Pr6Mn23Bi (Fm-3m)

The starting structure is that of Mg23Ce6Sb (Fm-3m), with Ce replaced by Pr, Mg replaced by Mn, and Sb replaced by Bi.

VASP relaxed the atoms and the lattice in PBE, with PBE PAW potentials (Mn_pv, Pr_3, Bi), a 520 eV cutoff, Gaussian smearing of 0.1 eV and 4×4×4 k-points along the computed cell's own vectors. The spins are collinear and spin–orbit coupling is left out, so no moment has an orbital part. An atom's moment is the part within a sphere round it, so the atoms' moments needn't add up to the cell's. In a test, such moments on V to Ni lay typically 0.2 to 0.4 μB from measured ordered moments.

Computing times, on virtual CPUs of a shared Intel Xeon server
Method | k-points | Work | Runs | Total CPU time
PBE (VASP) | 4×4×4 | 1 cell of 30 atoms, relaxed | 7 | 30 h
A total includes any relaxation, mostly from another method's geometry, and further runs for band edges, spin states, other properties or references, whose cells and meshes can differ.

A machine-learned potential finds that the relaxed structure, once disturbed, distorts and gains about 13 meV per atom or more. The 4f electrons of Pr are frozen in the core, as in Pr³⁺, so no computed moment includes theirs. By Hund's rules the free ion has 3.2 μB, from spin and orbit together, and a crystal's field can lower that. The PBE formation energy is against the pure elements, each relaxed by the same method, and has no fitted corrections. In a test on known compounds, such values lay typically 0.05 eV per atom from measured enthalpies, and over 0.18 in one case of ten.

The crystal is cubic, Fm-3m (No. 225), with a = 13.034 Å. These and the sites are of the conventional cell, and the computed one has 30 atoms.

Element | Site | Position | Spin moment in PBE, without the 4f electrons of Pr (μB)
Mn | 32f | 0.1767, 0.1767, 0.1767 | −2.80
Mn | 32f | 0.1430, 0.1430, 0.3570 | 2.69
Mn | 24d | 0, 1/4, 1/4 | 3.16
Mn | 4b | 0, 0, 1/2 | 3.93
Pr | 24e | 0, 0, 0.2425 | −0.04
Bi | 4a | 0, 0, 0 | −0.04

Property | Method and value
Net spin moment of the 30-atom cell, without the 4f electrons of Pr | PBE gives 22.21 μB
Formation energy | PBE gives 0.264 eV/atom
Volume | PBE gives 18.45 Å³ per atom

In PBE the state given has antiparallel spins that don't cancel, and no gap or one of under 0.1 eV. Its spins started with sizes of 4 μB on Mn. The crystal was relaxed from a start with parallel spins. No other order was tried, so the true one is left open. The relaxation kept the symmetry of the atoms and their starting spins. Any distortions of under 0.02 Å were then averaged out.

As the formation energy is positive, the crystal is unstable against its elements in this method.